Relaxed structures: MnCo2Ge

Biaxial strain was applied to MnCo2Ge in the (001) plane. Positive strain is tensile. The atoms and the rest of the lattice relaxed, so that the only stress is the imposed one.

MnCo2Ge (Fm-3m), spin-polarized, relaxed in MS-PBEl (VASP):
{"group": "Fm-3m", "cell": {"a": 5.678}, "sites": [["Co", "8c", 0.25, 0.25, 0.25], ["Ge", "4b", 0, 0, 0.5], ["Mn", "4a", 0, 0, 0]]}

MnCo2Ge (Fm-3m), spin-polarized, relaxed in HSE06 (our DFT code):
{"group": "Fm-3m", "cell": {"a": 5.722}, "sites": [["Co", "8c", 0.25, 0.25, 0.25], ["Ge", "4b", 0, 0, 0.5], ["Mn", "4a", 0, 0, 0]]}

MnCo2Ge (Fm-3m), -3% biaxial strain in the (001) plane, spin-polarized, relaxed in PBEsol (VASP):
{"group": "I4/mmm", "cell": {"a": 3.877, "c": 5.879}, "sites": [["Co", "4d", 0, 0.5, 0.25], ["Ge", "2b", 0, 0, 0.5], ["Mn", "2a", 0, 0, 0]]}

MnCo2Ge (Fm-3m), -3% biaxial strain in the (001) plane, spin-polarized, relaxed in LDA (our DFT code):
{"group": "I4/mmm", "cell": {"a": 3.838, "c": 5.85}, "sites": [["Co", "4d", 0, 0.5, 0.25], ["Ge", "2b", 0, 0, 0.5], ["Mn", "2a", 0, 0, 0]]}

MnCo2Ge (Fm-3m), -3% biaxial strain in the (001) plane, spin-polarized, relaxed in MS-PBEl (VASP):
{"group": "I4/mmm", "cell": {"a": 3.895, "c": 5.891}, "sites": [["Co", "4d", 0, 0.5, 0.25], ["Ge", "2b", 0, 0, 0.5], ["Mn", "2a", 0, 0, 0]]}

MnCo2Ge (Fm-3m), -3% biaxial strain in the (001) plane, spin-polarized, relaxed in HSE06 (our DFT code):
{"group": "I4/mmm", "cell": {"a": 3.924, "c": 5.907}, "sites": [["Co", "4d", 0, 0.5, 0.25], ["Ge", "2b", 0, 0, 0.5], ["Mn", "2a", 0, 0, 0]]}

MnCo2Ge (Fm-3m), -1.5% biaxial strain in the (001) plane, spin-polarized, relaxed in PBEsol (VASP):
{"group": "I4/mmm", "cell": {"a": 3.937, "c": 5.761}, "sites": [["Co", "4d", 0, 0.5, 0.25], ["Ge", "2b", 0, 0, 0.5], ["Mn", "2a", 0, 0, 0]]}

MnCo2Ge (Fm-3m), -1.5% biaxial strain in the (001) plane, spin-polarized, relaxed in LDA (our DFT code):
{"group": "I4/mmm", "cell": {"a": 3.897, "c": 5.707}, "sites": [["Co", "4d", 0, 0.5, 0.25], ["Ge", "2b", 0, 0, 0.5], ["Mn", "2a", 0, 0, 0]]}

MnCo2Ge (Fm-3m), -1.5% biaxial strain in the (001) plane, spin-polarized, relaxed in MS-PBEl (VASP):
{"group": "I4/mmm", "cell": {"a": 3.955, "c": 5.785}, "sites": [["Co", "4d", 0, 0.5, 0.25], ["Ge", "2b", 0, 0, 0.5], ["Mn", "2a", 0, 0, 0]]}

MnCo2Ge (Fm-3m), -1.5% biaxial strain in the (001) plane, spin-polarized, relaxed in HSE06 (our DFT code):
{"group": "I4/mmm", "cell": {"a": 3.985, "c": 5.804}, "sites": [["Co", "4d", 0, 0.5, 0.25], ["Ge", "2b", 0, 0, 0.5], ["Mn", "2a", 0, 0, 0]]}

MnCo2Ge (Fm-3m), +1.5% biaxial strain in the (001) plane, spin-polarized, relaxed in PBEsol (VASP):
{"group": "I4/mmm", "cell": {"a": 4.057, "c": 5.556}, "sites": [["Co", "4d", 0, 0.5, 0.25], ["Ge", "2b", 0, 0, 0.5], ["Mn", "2a", 0, 0, 0]]}

MnCo2Ge (Fm-3m), +1.5% biaxial strain in the (001) plane, spin-polarized, relaxed in LDA (our DFT code):
{"group": "I4/mmm", "cell": {"a": 4.016, "c": 5.495}, "sites": [["Co", "4d", 0, 0.5, 0.25], ["Ge", "2b", 0, 0, 0.5], ["Mn", "2a", 0, 0, 0]]}

MnCo2Ge (Fm-3m), +1.5% biaxial strain in the (001) plane, spin-polarized, relaxed in r2SCAN (our DFT code):
{"group": "I4/mmm", "cell": {"a": 4.08, "c": 5.596}, "sites": [["Co", "4d", 0, 0.5, 0.25], ["Ge", "2b", 0, 0, 0.5], ["Mn", "2a", 0, 0, 0]]}

MnCo2Ge (Fm-3m), +1.5% biaxial strain in the (001) plane, spin-polarized, relaxed in MS-PBEl (VASP):
{"group": "I4/mmm", "cell": {"a": 4.076, "c": 5.591}, "sites": [["Co", "4d", 0, 0.5, 0.25], ["Ge", "2b", 0, 0, 0.5], ["Mn", "2a", 0, 0, 0]]}

MnCo2Ge (Fm-3m), +3% biaxial strain in the (001) plane, spin-polarized, relaxed in PBEsol (VASP):
{"group": "I4/mmm", "cell": {"a": 4.117, "c": 5.469}, "sites": [["Co", "4d", 0, 0.5, 0.25], ["Ge", "2b", 0, 0, 0.5], ["Mn", "2a", 0, 0, 0]]}

MnCo2Ge (Fm-3m), +3% biaxial strain in the (001) plane, spin-polarized, relaxed in LDA (our DFT code):
{"group": "I4/mmm", "cell": {"a": 4.075, "c": 5.405}, "sites": [["Co", "4d", 0, 0.5, 0.25], ["Ge", "2b", 0, 0, 0.5], ["Mn", "2a", 0, 0, 0]]}

MnCo2Ge (Fm-3m), +3% biaxial strain in the (001) plane, spin-polarized, relaxed in r2SCAN (our DFT code):
{"group": "I4/mmm", "cell": {"a": 4.141, "c": 5.518}, "sites": [["Co", "4d", 0, 0.5, 0.25], ["Ge", "2b", 0, 0, 0.5], ["Mn", "2a", 0, 0, 0]]}

MnCo2Ge (Fm-3m), +3% biaxial strain in the (001) plane, spin-polarized, relaxed in MS-PBEl (VASP):
{"group": "I4/mmm", "cell": {"a": 4.136, "c": 5.514}, "sites": [["Co", "4d", 0, 0.5, 0.25], ["Ge", "2b", 0, 0, 0.5], ["Mn", "2a", 0, 0, 0]]}

MnCo2Ge (Fm-3m), +3% biaxial strain in the (001) plane, spin-polarized, relaxed in HSE06 (our DFT code) (doubtful):
{"group": "I4/mmm", "cell": {"a": 4.167, "c": 5.694}, "sites": [["Co", "4d", 0, 0.5, 0.25], ["Ge", "2b", 0, 0, 0.5], ["Mn", "2a", 0, 0, 0]]}

MnCo2Ge (Fm-3m), +3% biaxial strain in the (001) plane, other dimensions held, spin-polarized, relaxed in PBEsol (VASP):
{"group": "I4/mmm", "cell": {"a": 4.117, "c": 5.653}, "sites": [["Co", "4d", 0, 0.5, 0.25], ["Ge", "2b", 0, 0, 0.5], ["Mn", "2a", 0, 0, 0]]}

MnCo2Ge (Fm-3m), +3% biaxial strain in the (001) plane, other dimensions held, spin-polarized, relaxed in LDA (our DFT code):
{"group": "I4/mmm", "cell": {"a": 4.075, "c": 5.595}, "sites": [["Co", "4d", 0, 0.5, 0.25], ["Ge", "2b", 0, 0, 0.5], ["Mn", "2a", 0, 0, 0]]}

MnCo2Ge (Fm-3m), +3% biaxial strain in the (001) plane, other dimensions held, spin-polarized, relaxed in r2SCAN (our DFT code):
{"group": "I4/mmm", "cell": {"a": 4.141, "c": 5.685}, "sites": [["Co", "4d", 0, 0.5, 0.25], ["Ge", "2b", 0, 0, 0.5], ["Mn", "2a", 0, 0, 0]]}

MnCo2Ge (Fm-3m), +3% biaxial strain in the (001) plane, other dimensions held, spin-polarized, relaxed in MS-PBEl (VASP):
{"group": "I4/mmm", "cell": {"a": 4.136, "c": 5.679}, "sites": [["Co", "4d", 0, 0.5, 0.25], ["Ge", "2b", 0, 0, 0.5], ["Mn", "2a", 0, 0, 0]]}

MnCo2Ge (Fm-3m), +3% biaxial strain in the (001) plane, other dimensions held, spin-polarized, relaxed in HSE06 (our DFT code) (doubtful):
{"group": "I4/mmm", "cell": {"a": 4.167, "c": 5.721}, "sites": [["Co", "4d", 0, 0.5, 0.25], ["Ge", "2b", 0, 0, 0.5], ["Mn", "2a", 0, 0, 0]]}
